Tetragonal Ti2WRh3 from first principles

Ti2WRh3 was built from Ti2NbRh3 (P4/mmm) by replacing Nb by W.

Method
The geometry is from r2SCAN (our DFT code, 500 eV cutoff) under symmetry constraints. Values from the hybrid HSE06 (our DFT code) follow a separate relaxation.

Computing times, on virtual CPUs of a shared Intel Xeon server
Method | k-points | One run
r2SCAN (our DFT code) | 12×12×3 | 68 s on 1 CPU
r2SCAN (VASP) | 12×12×3 | not given
r2SCAN+SOC (our DFT code) | 12×12×3 | 3.1 min on 2 CPUs
HSEsol (our DFT code) | 10×10×3 | 48 s on 4 CPUs
HSE06 (our DFT code) | 10×10×3 | 46 s on 4 CPUs
One run is the wall time to compute the 6-atom cell from scratch, at fixed geometry with those k-points, plus any analysis of its bands, orbitals and charges, which differs between methods.

The plasma energy is the unscreened one, from the bands' slopes on the Fermi surface, which was sampled on a fine grid of its own, and not on the k-mesh. It is not the plasmon's energy, which is shifted by transitions between bands. Among metals that have been measured, Drude fits to optical data mostly come within 10% of such values for simple and noble metals. They are up to about 40% lower for transition metals and their compounds, and lower still for strongly correlated ones. The mean over directions is a root mean square. Spin-orbit coupling can matter with W: in tests on metals with 5d elements, it lowered the plasma energy by 5% typically and 17% at most. The product ρλ of resistivity and mean free path follows from the Fermi surface alone, which was sampled on a fine grid of its own, and not on the k-mesh. It assumes one mean free path λ for all electrons, and gives neither ρ nor λ by itself. The smaller it is, the less resistivity a thin film's or wire's surfaces add. As a guide to real films it is rough: among metals that have been measured, fits to resistivity against thickness match it for some, and are larger for most, at times tenfold. The mean over directions is a harmonic one. Spin-orbit coupling can matter with W: in tests on W and Pt, it raised ρλ by 10 to 25%. HSE06 tends to make a metal's bands too wide and its moments too large, so a GGA is often nearer to measurement.

Structure
The crystal is tetragonal (P4/mmm). Its primitive cell in POSCAR format:
Ti2WRh3
1.0
2.8397 0 0
0 2.8397 0
0 0 10.8882
Ti W Rh
2 1 3
Direct
0 0 0.3375
0 0 0.6625
0 0 0
0.5 0.5 0.5
0.5 0.5 0.1725
0.5 0.5 0.8275

Properties
Method | Formation energy (eV/atom) | Volume per atom (Å³) | Drude plasma energy (mean over directions), in eV | Resistivity times mean free path, ρλ (mean over directions), in 10⁻¹⁶ Ω m²
r2SCAN | −0.538 | 14.63 | 5.92 | 7.46
HSE06 | −0.630 | 14.49 | n/a | n/a

It has no band gap in r2SCAN, and the states at the Fermi level are mainly Ti d and Rh d. It has none in HSEsol or HSE06 either.

Stability
At 0 K, PBEsol in our DFT code finds an imaginary vibration in a supercell of 300 atoms, which may only come from too few k-points, though HSE06 finds no imaginary vibration at the zone centre.